Tetragonal Nb5Pd2 from first principles

The starting structure is a calculated one from the Alexandria database (agm005531828).

The geometry is from r2SCAN (our DFT code, 500 eV cutoff) under symmetry constraints. Single-point runs followed with the hybrid HSE06 (our DFT code). Values from PBEsol (our DFT code) and the machine-learned potential PET-OMat-S follow a separate relaxation.

Computing times, on virtual CPUs of a shared AMD EPYC server
Method | k-points | One run
r2SCAN (our DFT code) | 11×11×11 | 98 s on 1 CPU
r2SCAN (VASP) | 11×11×11 | not given
PBEsol (our DFT code) | 11×11×11 | 57 s on 1 CPU
MS-PBEl (VASP) | 11×11×11 | not given
r2SCAN+SOC (our DFT code) | 11×11×11 | 1.9 min on 2 CPUs
HSE06 (our DFT code) | 10×10×10 | 38 s on 16 CPUs
PET-OMat-S | n/a | under 1 s on 1 CPU
PBEsol+DMFT (w2dynamics) | 10×10×10 | not given
One run is the wall time to compute the 7-atom cell from scratch, at fixed geometry with those k-points, plus any analysis of its bands, orbitals and charges, which differs between methods. DMFT's k-points and times are for primitive cells, which can have fewer atoms, and one run covers its bands and all the iterations of its loop.

HSE06 tends to make a metal's bands too wide and its moments too large, so a GGA is often nearer to measurement. The density of states is a broadened average over interpolated bands, and can be 20% or more from the value at the Fermi level itself.

data_Nb5Pd2
_symmetry_space_group_name_H-M 'I4/mmm'
_symmetry_Int_Tables_number 139
_cell_length_a 3.302
_cell_length_b 3.302
_cell_length_c 22.024
_cell_angle_alpha 90
_cell_angle_beta 90
_cell_angle_gamma 90
loop_
_atom_site_label
_atom_site_fract_x
_atom_site_fract_y
_atom_site_fract_z
Nb1 0 0 0
Nb2 0 0 0.1503
Nb3 0 0 0.4257
Pd1 0 0 0.2862

Property | Method and value
Formation energy (eV/atom) | r2SCAN gives −0.199, PBEsol gives −0.193, PET-OMat-S gives −0.179
Volume per atom (Å³) | r2SCAN gives 17.15, PBEsol gives 16.72, PET-OMat-S gives 17.49
Bulk modulus (GPa) | PBEsol gives 195, PET-OMat-S gives 173
Density of states at E_F (states/eV per atom) | r2SCAN gives 0.86, HSE06 gives 0.70, PBEsol gives 0.89
Highest phonon at Γ (cm⁻¹) | PBEsol gives 243, PET-OMat-S gives 221

It has no band gap in r2SCAN, and the states at the Fermi level are mainly Nb d. It has none in HSE06 either. Dynamical mean-field theory (PBEsol+DMFT in w2dynamics; U = 3 eV and J = 0.48 eV on Nb d; U = 5.1 eV and J = 0.7 eV on Pd d) describes the paramagnet at 600 K. Such results depend on U and J. The paramagnet is a Fermi liquid. It has a mass enhancement of 1.1 and no large unscreened d moment.

At 0 K, PBEsol finds no imaginary vibration at the zone centre.